Relaxed structures: ZrSc2Pt3Pd3In3

Biaxial strain was applied to ZrSc2Pt3Pd3In3 in the (100) plane. Positive strain is tensile. Indices refer to the conventional cell of the ordered crystal (Imm2). On the cubic axes of the simpler crystal in which Zr and Sc aren't told apart, (100) is of the type {110}. The atoms and the rest of the lattice relaxed, so that the only stress is the imposed one.

ZrSc2Pt3Pd3In3 (Imm2), relaxed in MS0 (VASP):
{"group": "Imm2", "cell": {"a": 4.618, "b": 13.864, "c": 6.522}, "sites": [["In", "2a", 0, 0, 0.5014], ["In", "4d", 0, 0.3306, 0.4994], ["Pd", "2b", 0, 0.5, 0.7472], ["Pd", "4d", 0, 0.1663, 0.7512], ["Pt", "2b", 0, 0.5, 0.2573], ["Pt", "4d", 0, 0.1646, 0.2465], ["Sc", "4d", 0, 0.3338, 0], ["Zr", "2a", 0, 0, 0.9999]]}

ZrSc2Pt3Pd3In3 (Imm2), relaxed in r2SCAN+D3(BJ) (our DFT code):
{"group": "Imm2", "cell": {"a": 4.613, "b": 13.842, "c": 6.513}, "sites": [["In", "2a", 0, 0, 0.5012], ["In", "4d", 0, 0.3315, 0.4994], ["Pd", "2b", 0, 0.5, 0.75], ["Pd", "4d", 0, 0.1671, 0.7501], ["Pt", "2b", 0, 0.5, 0.2548], ["Pt", "4d", 0, 0.1655, 0.2476], ["Sc", "4d", 0, 0.3336, 0], ["Zr", "2a", 0, 0, 0.9998]]}

ZrSc2Pt3Pd3In3 (Imm2), relaxed in HISS (our DFT code):
{"group": "Imm2", "cell": {"a": 4.63, "b": 13.902, "c": 6.533}, "sites": [["In", "2a", 0, 0, 0.5014], ["In", "4d", 0, 0.3314, 0.4993], ["Pd", "2b", 0, 0.5, 0.7481], ["Pd", "4d", 0, 0.1667, 0.7505], ["Pt", "2b", 0, 0.5, 0.2574], ["Pt", "4d", 0, 0.1648, 0.2469], ["Sc", "4d", 0, 0.3339, 0], ["Zr", "2a", 0, 0, 0.9998]]}

ZrSc2Pt3Pd3In3 (Imm2), -2% biaxial strain in the (100) plane, relaxed in r2SCAN (our DFT code):
{"group": "Imm2", "cell": {"a": 4.731, "b": 13.638, "c": 6.421}, "sites": [["In", "2a", 0, 0, 0.5012], ["In", "4d", 0, 0.3318, 0.5001], ["Pd", "2b", 0, 0.5, 0.7491], ["Pd", "4d", 0, 0.1674, 0.7502], ["Pt", "2b", 0, 0.5, 0.2549], ["Pt", "4d", 0, 0.166, 0.2476], ["Sc", "4d", 0, 0.3339, 0.9999], ["Zr", "2a", 0, 0, 0.9991]]}

ZrSc2Pt3Pd3In3 (Imm2), -2% biaxial strain in the (100) plane, relaxed in PBEsol (our DFT code):
{"group": "Imm2", "cell": {"a": 4.7, "b": 13.548, "c": 6.375}, "sites": [["In", "2a", 0, 0, 0.5011], ["In", "4d", 0, 0.332, 0.5002], ["Pd", "2b", 0, 0.5, 0.7495], ["Pd", "4d", 0, 0.1673, 0.7505], ["Pt", "2b", 0, 0.5, 0.2539], ["Pt", "4d", 0, 0.1662, 0.2477], ["Sc", "4d", 0, 0.3338, 0.9998], ["Zr", "2a", 0, 0, 0.9992]]}

ZrSc2Pt3Pd3In3 (Imm2), -2% biaxial strain in the (100) plane, relaxed in HSE06 (our DFT code):
{"group": "Imm2", "cell": {"a": 4.728, "b": 13.643, "c": 6.423}, "sites": [["In", "2a", 0, 0, 0.5012], ["In", "4d", 0, 0.3317, 0.5], ["Pd", "2b", 0, 0.5, 0.7477], ["Pd", "4d", 0, 0.1672, 0.7506], ["Pt", "2b", 0, 0.5, 0.2564], ["Pt", "4d", 0, 0.1657, 0.2472], ["Sc", "4d", 0, 0.3341, 0.9999], ["Zr", "2a", 0, 0, 0.9991]]}

ZrSc2Pt3Pd3In3 (Imm2), -2% biaxial strain in the (100) plane, relaxed in HISS (our DFT code):
{"group": "Imm2", "cell": {"a": 4.717, "b": 13.622, "c": 6.404}, "sites": [["In", "2a", 0, 0, 0.4988], ["In", "4d", 0, 0.3319, 0.5001], ["Pd", "2b", 0, 0.5, 0.2519], ["Pd", "4d", 0, 0.1673, 0.2499], ["Pt", "2b", 0, 0.5, 0.7433], ["Pt", "4d", 0, 0.1656, 0.7525], ["Sc", "4d", 0, 0.334, 0.0001], ["Zr", "2a", 0, 0, 0.0009]]}

ZrSc2Pt3Pd3In3 (Imm2), -1% biaxial strain in the (100) plane, relaxed in r2SCAN (our DFT code):
{"group": "Imm2", "cell": {"a": 4.684, "b": 13.777, "c": 6.487}, "sites": [["In", "2a", 0, 0, 0.5013], ["In", "4d", 0, 0.3315, 0.4997], ["Pd", "2b", 0, 0.5, 0.7489], ["Pd", "4d", 0, 0.1671, 0.7504], ["Pt", "2b", 0, 0.5, 0.2555], ["Pt", "4d", 0, 0.1656, 0.2474], ["Sc", "4d", 0, 0.3338, 0.9999], ["Zr", "2a", 0, 0, 0.9995]]}

ZrSc2Pt3Pd3In3 (Imm2), -1% biaxial strain in the (100) plane, relaxed in PBEsol (our DFT code):
{"group": "Imm2", "cell": {"a": 4.653, "b": 13.686, "c": 6.44}, "sites": [["In", "2a", 0, 0, 0.5011], ["In", "4d", 0, 0.3316, 0.4998], ["Pd", "2b", 0, 0.5, 0.7491], ["Pd", "4d", 0, 0.1671, 0.7506], ["Pt", "2b", 0, 0.5, 0.2545], ["Pt", "4d", 0, 0.1658, 0.2475], ["Sc", "4d", 0, 0.3337, 0.9999], ["Zr", "2a", 0, 0, 0.9995]]}

ZrSc2Pt3Pd3In3 (Imm2), -1% biaxial strain in the (100) plane, relaxed in HSE06 (our DFT code):
{"group": "Imm2", "cell": {"a": 4.683, "b": 13.782, "c": 6.488}, "sites": [["In", "2a", 0, 0, 0.4987], ["In", "4d", 0, 0.3314, 0.5003], ["Pd", "2b", 0, 0.5, 0.2525], ["Pd", "4d", 0, 0.1669, 0.2492], ["Pt", "2b", 0, 0.5, 0.7431], ["Pt", "4d", 0, 0.1653, 0.7531], ["Sc", "4d", 0, 0.334, 0], ["Zr", "2a", 0, 0, 0.0005]]}

ZrSc2Pt3Pd3In3 (Imm2), -1% biaxial strain in the (100) plane, relaxed in HISS (our DFT code):
{"group": "Imm2", "cell": {"a": 4.673, "b": 13.761, "c": 6.47}, "sites": [["In", "2a", 0, 0, 0.5013], ["In", "4d", 0, 0.3316, 0.4996], ["Pd", "2b", 0, 0.5, 0.7479], ["Pd", "4d", 0, 0.167, 0.7503], ["Pt", "2b", 0, 0.5, 0.2571], ["Pt", "4d", 0, 0.1652, 0.2472], ["Sc", "4d", 0, 0.334, 0], ["Zr", "2a", 0, 0, 0.9995]]}

ZrSc2Pt3Pd3In3 (Imm2), +1% biaxial strain in the (100) plane, relaxed in r2SCAN (our DFT code):
{"group": "Imm2", "cell": {"a": 4.592, "b": 14.055, "c": 6.618}, "sites": [["In", "2a", 0, 0, 0.5013], ["In", "4d", 0, 0.3309, 0.499], ["Pd", "2b", 0, 0.5, 0.7494], ["Pd", "4d", 0, 0.1666, 0.7503], ["Pt", "2b", 0, 0.5, 0.2563], ["Pt", "4d", 0, 0.1648, 0.2471], ["Sc", "4d", 0, 0.3337, 0], ["Zr", "2a", 0, 0, 0.0001]]}

ZrSc2Pt3Pd3In3 (Imm2), +1% biaxial strain in the (100) plane, relaxed in PBEsol (our DFT code):
{"group": "Imm2", "cell": {"a": 4.562, "b": 13.962, "c": 6.57}, "sites": [["In", "2a", 0, 0, 0.501], ["In", "4d", 0, 0.3311, 0.4991], ["Pd", "2b", 0, 0.5, 0.7491], ["Pd", "4d", 0, 0.1665, 0.7504], ["Pt", "2b", 0, 0.5, 0.2555], ["Pt", "4d", 0, 0.165, 0.2475], ["Sc", "4d", 0, 0.3336, 0], ["Zr", "2a", 0, 0, 0.0002]]}

ZrSc2Pt3Pd3In3 (Imm2), +1% biaxial strain in the (100) plane, relaxed in HSE06 (our DFT code):
{"group": "Imm2", "cell": {"a": 4.593, "b": 14.061, "c": 6.619}, "sites": [["In", "2a", 0, 0, 0.4987], ["In", "4d", 0, 0.3309, 0.5009], ["Pd", "2b", 0, 0.5, 0.252], ["Pd", "4d", 0, 0.1662, 0.2493], ["Pt", "2b", 0, 0.5, 0.7424], ["Pt", "4d", 0, 0.1644, 0.7533], ["Sc", "4d", 0, 0.3339, 0], ["Zr", "2a", 0, 0, 0.9999]]}

ZrSc2Pt3Pd3In3 (Imm2), +1% biaxial strain in the (100) plane, relaxed in HISS (our DFT code):
{"group": "Imm2", "cell": {"a": 4.586, "b": 14.039, "c": 6.6}, "sites": [["In", "2a", 0, 0, 0.5014], ["In", "4d", 0, 0.3312, 0.499], ["Pd", "2b", 0, 0.5, 0.7484], ["Pd", "4d", 0, 0.1664, 0.7505], ["Pt", "2b", 0, 0.5, 0.2577], ["Pt", "4d", 0, 0.1643, 0.2467], ["Sc", "4d", 0, 0.3338, 0], ["Zr", "2a", 0, 0, 0.0001]]}

ZrSc2Pt3Pd3In3 (Imm2), +2% biaxial strain in the (100) plane, relaxed in r2SCAN (our DFT code):
{"group": "Imm2", "cell": {"a": 4.547, "b": 14.195, "c": 6.683}, "sites": [["In", "2a", 0, 0, 0.5014], ["In", "4d", 0, 0.3306, 0.4987], ["Pd", "2b", 0, 0.5, 0.7496], ["Pd", "4d", 0, 0.1663, 0.7501], ["Pt", "2b", 0, 0.5, 0.2569], ["Pt", "4d", 0, 0.1643, 0.2472], ["Sc", "4d", 0, 0.3337, 0.9999], ["Zr", "2a", 0, 0, 0.0004]]}

ZrSc2Pt3Pd3In3 (Imm2), +2% biaxial strain in the (100) plane, relaxed in PBEsol (our DFT code):
{"group": "Imm2", "cell": {"a": 4.518, "b": 14.101, "c": 6.635}, "sites": [["In", "2a", 0, 0, 0.5011], ["In", "4d", 0, 0.3307, 0.4988], ["Pd", "2b", 0, 0.5, 0.749], ["Pd", "4d", 0, 0.1661, 0.7501], ["Pt", "2b", 0, 0.5, 0.2562], ["Pt", "4d", 0, 0.1645, 0.2478], ["Sc", "4d", 0, 0.3336, 0], ["Zr", "2a", 0, 0, 0.0005]]}

ZrSc2Pt3Pd3In3 (Imm2), +2% biaxial strain in the (100) plane, relaxed in MS0 (VASP):
{"group": "Imm2", "cell": {"a": 4.53, "b": 14.142, "c": 6.652}, "sites": [["In", "2a", 0, 0, 0.5028], ["In", "4d", 0, 0.3301, 0.4986], ["Pd", "2b", 0, 0.5, 0.7487], ["Pd", "4d", 0, 0.1656, 0.7518], ["Pt", "2b", 0, 0.5, 0.2575], ["Pt", "4d", 0, 0.1637, 0.2455], ["Sc", "4d", 0, 0.3338, 0.9992], ["Zr", "2a", 0, 0, 0.0007]]}

ZrSc2Pt3Pd3In3 (Imm2), +2% biaxial strain in the (100) plane, relaxed in r2SCAN+D3(BJ) (our DFT code):
{"group": "Imm2", "cell": {"a": 4.523, "b": 14.121, "c": 6.642}, "sites": [["In", "2a", 0, 0, 0.5013], ["In", "4d", 0, 0.3309, 0.4987], ["Pd", "2b", 0, 0.5, 0.7504], ["Pd", "4d", 0, 0.1666, 0.7498], ["Pt", "2b", 0, 0.5, 0.2558], ["Pt", "4d", 0, 0.1647, 0.2476], ["Sc", "4d", 0, 0.3335, 0], ["Zr", "2a", 0, 0, 0.0004]]}

ZrSc2Pt3Pd3In3 (Imm2), +2% biaxial strain in the (100) plane, relaxed in HSE06 (our DFT code):
{"group": "Imm2", "cell": {"a": 4.55, "b": 14.2, "c": 6.685}, "sites": [["In", "2a", 0, 0, 0.5014], ["In", "4d", 0, 0.3307, 0.4988], ["Pd", "2b", 0, 0.5, 0.748], ["Pd", "4d", 0, 0.1657, 0.7504], ["Pt", "2b", 0, 0.5, 0.2584], ["Pt", "4d", 0, 0.1638, 0.2469], ["Sc", "4d", 0, 0.3338, 0.9999], ["Zr", "2a", 0, 0, 0.0004]]}

ZrSc2Pt3Pd3In3 (Imm2), +2% biaxial strain in the (100) plane, relaxed in HISS (our DFT code):
{"group": "Imm2", "cell": {"a": 4.544, "b": 14.178, "c": 6.666}, "sites": [["In", "2a", 0, 0, 0.5016], ["In", "4d", 0, 0.3309, 0.4988], ["Pd", "2b", 0, 0.5, 0.7485], ["Pd", "4d", 0, 0.1659, 0.7502], ["Pt", "2b", 0, 0.5, 0.2584], ["Pt", "4d", 0, 0.1638, 0.2467], ["Sc", "4d", 0, 0.3338, 0.9999], ["Zr", "2a", 0, 0, 0.0003]]}

ZrSc2Pt3Pd3In3 (Imm2), +2% biaxial strain in the (100) plane, other dimensions held, relaxed in r2SCAN (our DFT code):
{"group": "Imm2", "cell": {"a": 4.638, "b": 14.195, "c": 6.683}, "sites": [["In", "2a", 0, 0, 0.5014], ["In", "4d", 0, 0.3305, 0.499], ["Pd", "2b", 0, 0.5, 0.7476], ["Pd", "4d", 0, 0.1661, 0.751], ["Pt", "2b", 0, 0.5, 0.2584], ["Pt", "4d", 0, 0.1641, 0.2463], ["Sc", "4d", 0, 0.3339, 0.9998], ["Zr", "2a", 0, 0, 0.0001]]}

ZrSc2Pt3Pd3In3 (Imm2), +2% biaxial strain in the (100) plane, other dimensions held, relaxed in PBEsol (our DFT code):
{"group": "Imm2", "cell": {"a": 4.607, "b": 14.101, "c": 6.635}, "sites": [["In", "2a", 0, 0, 0.5012], ["In", "4d", 0, 0.3305, 0.4991], ["Pd", "2b", 0, 0.5, 0.7473], ["Pd", "4d", 0, 0.1659, 0.7513], ["Pt", "2b", 0, 0.5, 0.2575], ["Pt", "4d", 0, 0.1643, 0.2467], ["Sc", "4d", 0, 0.3338, 0.9999], ["Zr", "2a", 0, 0, 0.0002]]}

ZrSc2Pt3Pd3In3 (Imm2), +2% biaxial strain in the (100) plane, other dimensions held, relaxed in HSE06 (our DFT code):
{"group": "Imm2", "cell": {"a": 4.638, "b": 14.2, "c": 6.685}, "sites": [["In", "2a", 0, 0, 0.5014], ["In", "4d", 0, 0.3306, 0.4991], ["Pd", "2b", 0, 0.5, 0.7461], ["Pd", "4d", 0, 0.1656, 0.7511], ["Pt", "2b", 0, 0.5, 0.2598], ["Pt", "4d", 0, 0.1637, 0.2462], ["Sc", "4d", 0, 0.334, 0.9998], ["Zr", "2a", 0, 0, 0.0001]]}

ZrSc2Pt3Pd3In3 (Imm2), +2% biaxial strain in the (100) plane, other dimensions held, relaxed in HISS (our DFT code):
{"group": "Imm2", "cell": {"a": 4.63, "b": 14.178, "c": 6.666}, "sites": [["In", "2a", 0, 0, 0.5015], ["In", "4d", 0, 0.3309, 0.4991], ["Pd", "2b", 0, 0.5, 0.7466], ["Pd", "4d", 0, 0.1658, 0.7508], ["Pt", "2b", 0, 0.5, 0.2598], ["Pt", "4d", 0, 0.1637, 0.2462], ["Sc", "4d", 0, 0.334, 0.9999], ["Zr", "2a", 0, 0, 0.0001]]}
